Relaxed structures: Ga5N4As

One point defect at a time was put into Ga5N4As: N vacancy (site 4 of 4); Ga vacancy (site 5 of 5); O interstitial. The perfect cell has 30 atoms. Its lattice was held, and the atoms relaxed.

Ga5N4As (R3m), relaxed in r2SCAN:
{"group": "R3m", "cell": {"a": 3.321, "c": 41.664}, "sites": [["As", "3a", 0, 0, 0.6481], ["Ga", "3a", 0, 0, 0.0118], ["Ga", "3a", 0, 0, 0.1947], ["Ga", "3a", 0, 0, 0.4059], ["Ga", "3a", 0, 0, 0.5891], ["Ga", "3a", 0, 0, 0.8004], ["N", "3a", 0, 0, 0.0581], ["N", "3a", 0, 0, 0.242], ["N", "3a", 0, 0, 0.4526], ["N", "3a", 0, 0, 0.8473]]}

A neutral N vacancy (site 4 of 4) in Ga5N4As (R3m), 30-atom cell, relaxed in r2SCAN:
29
Lattice="4.9817 -2.8762 0 4.9817 2.8762 0 -1.6606 0.9587 13.8879" pbc="T T T"
Ga 3.317 -0.001 0.423
Ga 6.642 0.004 0.423
Ga -0.001 0 1.55
N 3.32 0 2.345
N 6.642 0.001 2.345
Ga 1.75 -1.01 2.923
Ga 4.982 -0.855 2.922
Ga 3.231 1.866 2.922
N 1.662 -0.96 4.9
N 4.982 -0.958 4.899
N 3.32 1.917 4.899
Ga 3.327 -1.921 5.502
Ga 1.655 0.956 5.501
Ga 4.982 0.965 5.501
N 3.323 -1.918 7.48
N 1.66 0.958 7.478
N 4.982 0.959 7.478
Ga 0.001 -0.001 8.083
Ga 3.322 0.001 8.079
Ga 6.642 -0.001 8.079
N 0.002 -0.001 10.063
N 3.322 0 10.06
N 6.643 -0.001 10.06
Ga 1.659 -0.958 10.673
Ga 4.986 -0.957 10.672
Ga 3.322 1.913 10.672
As 1.922 -1.11 13.18
As 4.723 -1.102 13.178
As 3.315 2.213 13.178

A neutral N vacancy (site 4 of 4) in Ga5N4As (R3m), 30-atom cell, relaxed in PBEsol (doubtful: it relaxed to a cell whose proportions differ from the given one's by over 8%):
29
Lattice="4.9527 -2.8594 0 4.9527 2.8594 0 -1.6509 0.9531 14.0007" pbc="T T T"
Ga 3.302 0 0.463
Ga 6.603 0 0.463
Ga 0 0 1.55
N 3.302 0.001 2.385
N 6.603 0 2.385
Ga 1.728 -0.998 2.965
Ga 4.952 -0.863 2.965
Ga 3.224 1.862 2.965
N 1.649 -0.952 4.944
N 4.953 -0.955 4.944
N 3.303 1.907 4.944
Ga 3.306 -1.909 5.552
Ga 1.646 0.95 5.553
Ga 4.953 0.959 5.553
N 3.302 -1.906 7.533
N 1.651 0.953 7.534
N 4.953 0.953 7.534
Ga -0.001 0 8.142
Ga 3.302 -0.001 8.14
Ga 6.604 0 8.14
N -0.003 0.002 10.128
N 3.302 -0.004 10.127
N 6.607 0.002 10.127
Ga 1.643 -0.949 10.742
Ga 4.962 -0.948 10.742
Ga 3.302 1.896 10.742
As 1.917 -1.107 13.266
As 4.687 -1.107 13.264
As 3.302 2.214 13.264

A neutral Ga vacancy (site 5 of 5) in Ga5N4As (R3m), 30-atom cell, relaxed in r2SCAN:
29
Lattice="4.9817 -2.8762 0 4.9817 2.8762 0 -1.6606 0.9587 13.8879" pbc="T T T"
Ga 3.321 0.044 0.663
Ga 6.686 -0.025 0.666
Ga 4.943 2.854 0.663
N 3.321 -0.285 2.407
N 0.247 0.143 2.407
N 6.396 0.142 2.408
Ga 1.66 -0.959 3.07
Ga 4.981 -0.959 3.07
N 1.66 -0.959 5.009
N 4.981 -0.958 5.009
N 3.319 1.918 5.177
Ga 8.303 0.921 5.513
Ga 1.693 0.977 5.513
Ga 4.947 0.979 5.513
N 3.322 -1.9 7.541
N 1.646 0.949 7.541
N 4.994 0.952 7.541
Ga 3.321 0.009 8.034
Ga 6.65 -0.004 8.026
Ga 4.973 2.872 8.034
N 6.645 -0.002 10.041
N 3.321 0.004 10.06
N 4.979 2.875 10.06
Ga 4.988 -0.955 10.555
Ga 3.315 1.921 10.568
Ga 6.642 1.91 10.555
As 1.661 -0.952 13.071
As 4.976 -0.962 13.071
As 3.331 1.912 13.077

A neutral Ga vacancy (site 5 of 5) in Ga5N4As (R3m), 30-atom cell, relaxed in PBEsol (doubtful: it relaxed to a cell whose proportions differ from the given one's by over 8%):
29
Lattice="4.9527 -2.8594 0 4.9527 2.8594 0 -1.6509 0.9531 14.0007" pbc="T T T"
Ga 6.665 -0.035 0.693
Ga 3.301 0.063 0.688
Ga 4.898 2.828 0.688
N 3.301 -0.262 2.436
N 0.227 0.131 2.436
N 6.378 0.13 2.439
Ga 1.651 -0.953 3.101
Ga 4.952 -0.953 3.101
N 1.65 -0.953 5.046
N 4.952 -0.952 5.046
N 3.3 1.907 5.217
Ga 8.254 0.917 5.563
Ga 1.682 0.972 5.563
Ga 4.918 0.973 5.563
N 3.303 -1.888 7.597
N 1.635 0.943 7.597
N 4.966 0.945 7.597
Ga 3.301 0.011 8.098
Ga 6.613 -0.005 8.09
Ga 4.943 2.854 8.098
N 3.302 0.004 10.132
N 6.607 -0.002 10.112
N 4.949 2.858 10.132
Ga 4.959 -0.949 10.632
Ga 3.295 1.91 10.649
Ga 6.603 1.898 10.632
As 4.932 -0.964 13.164
As 1.65 -0.93 13.164
As 3.327 1.892 13.171

A neutral O interstitial in Ga5N4As (R3m), 30-atom cell, relaxed in r2SCAN:
31
Lattice="4.9817 -2.8762 0 4.9817 2.8762 0 -1.6606 0.9587 13.8879" pbc="T T T"
Ga 6.758 0.203 0.616
Ga 3.036 0.093 0.703
Ga 5.578 2.337 0.73
N 3.466 -0.123 2.56
N 6.811 -0.143 2.552
N 5.122 2.764 2.569
Ga 5.13 -1.081 3.052
Ga 3.473 1.813 3.086
Ga 6.786 1.783 3.142
N 5.084 -1.035 4.998
N 3.432 1.836 5.015
N 6.749 1.838 5.049
Ga 1.76 0.9 5.556
Ga 5.079 0.88 5.568
Ga 8.409 0.875 5.561
N 1.726 0.933 7.482
N 5.04 0.925 7.496
N 8.356 0.903 7.484
Ga 3.376 -0.057 8.003
Ga 0.067 -0.011 8.021
Ga 6.679 -0.031 8.057
N 0.026 0.04 9.944
N 3.329 -0.034 9.908
N 6.64 0.002 10.013
Ga 3.369 1.888 10.392
Ga 1.652 -0.918 10.515
Ga 4.956 -0.946 10.606
O 3.688 1.674 12.159
As 1.807 -0.631 12.925
As 2.341 2.588 13.013
As 4.253 -0.588 13.06

A neutral O interstitial in Ga5N4As (R3m), 30-atom cell, relaxed in PBEsol:
31
Lattice="4.9527 -2.8594 0 4.9527 2.8594 0 -1.6509 0.9531 14.0007" pbc="T T T"
Ga 6.706 0.204 0.632
Ga 3.006 0.129 0.734
Ga 5.514 2.337 0.734
N 3.446 -0.121 2.591
N 6.772 -0.138 2.574
N 5.092 2.747 2.59
Ga 5.102 -1.073 3.087
Ga 3.453 1.804 3.127
Ga 6.745 1.775 3.175
N 5.059 -1.032 5.039
N 3.416 1.823 5.059
N 6.712 1.825 5.089
Ga 1.754 0.89 5.608
Ga 5.054 0.87 5.62
Ga 8.364 0.868 5.612
N 1.724 0.919 7.54
N 8.313 0.892 7.541
N 5.019 0.912 7.554
Ga 3.365 -0.063 8.072
Ga 0.071 -0.02 8.086
Ga 6.65 -0.041 8.126
N 0.033 0.027 10.013
N 3.322 -0.045 9.985
N 6.613 -0.012 10.09
Ga 3.361 1.865 10.484
Ga 1.654 -0.927 10.589
Ga 4.941 -0.957 10.692
O 3.686 1.667 12.266
As 1.754 -0.586 13.002
As 4.209 -0.563 13.142
As 2.291 2.596 13.089
